Relaxed structures: VMo2N3

Biaxial strain was applied to VMo2N3 in the (11-20) plane. Positive strain is tensile. The atoms and the rest of the lattice relaxed, so that the only stress is the imposed one.

VMo2N3 (P-6m2), +0.8% biaxial strain in the (11-20) plane, relaxed in PBEsol (VASP):
{"group": "Amm2", "cell": {"a": 16.688, "b": 2.782, "c": 4.886}, "sites": [["Mo", "4c", 0.2427, 0, 0.9997], ["Mo", "4c", 0.4142, 0, 0.0002], ["N", "2a", 0, 0, 0.3321], ["N", "2b", 0.5, 0, 0.6684], ["N", "4c", 0.1554, 0, 0.6684], ["N", "4c", 0.3279, 0, 0.3315], ["V", "4c", 0.0788, 0, 0.9999]]}

VMo2N3 (P-6m2), +1.6% biaxial strain in the (11-20) plane, relaxed in PBEsol (VASP):
{"group": "Amm2", "cell": {"a": 16.821, "b": 2.768, "c": 4.925}, "sites": [["Mo", "4c", 0.2427, 0, 0.9993], ["Mo", "4c", 0.4142, 0, 0.0003], ["N", "2a", 0, 0, 0.3313], ["N", "2b", 0.5, 0, 0.6699], ["N", "4c", 0.1555, 0, 0.6699], ["N", "4c", 0.3278, 0, 0.3299], ["V", "4c", 0.0788, 0, 0]]}

VMo2N3 (P-6m2), +2.4% biaxial strain in the (11-20) plane, relaxed in PBEsol (VASP):
{"group": "Amm2", "cell": {"a": 16.953, "b": 2.754, "c": 4.964}, "sites": [["Mo", "4c", 0.2427, 0, 0.999], ["Mo", "4c", 0.4142, 0, 0.0002], ["N", "2a", 0, 0, 0.3311], ["N", "2b", 0.5, 0, 0.6712], ["N", "4c", 0.1556, 0, 0.6713], ["N", "4c", 0.3278, 0, 0.3282], ["V", "4c", 0.0788, 0, 0.0001]]}

VMo2N3 (P-6m2), +2.4% biaxial strain in the (11-20) plane, other dimensions held, relaxed in PBEsol (VASP):
{"group": "Amm2", "cell": {"a": 16.953, "b": 2.799, "c": 4.964}, "sites": [["Mo", "4c", 0.2429, 0, 0.9994], ["Mo", "4c", 0.4143, 0, 0.0003], ["N", "2a", 0, 0, 0.3319], ["N", "2b", 0.5, 0, 0.6693], ["N", "4c", 0.1558, 0, 0.6693], ["N", "4c", 0.3279, 0, 0.3304], ["V", "4c", 0.079, 0, 0.9999]]}
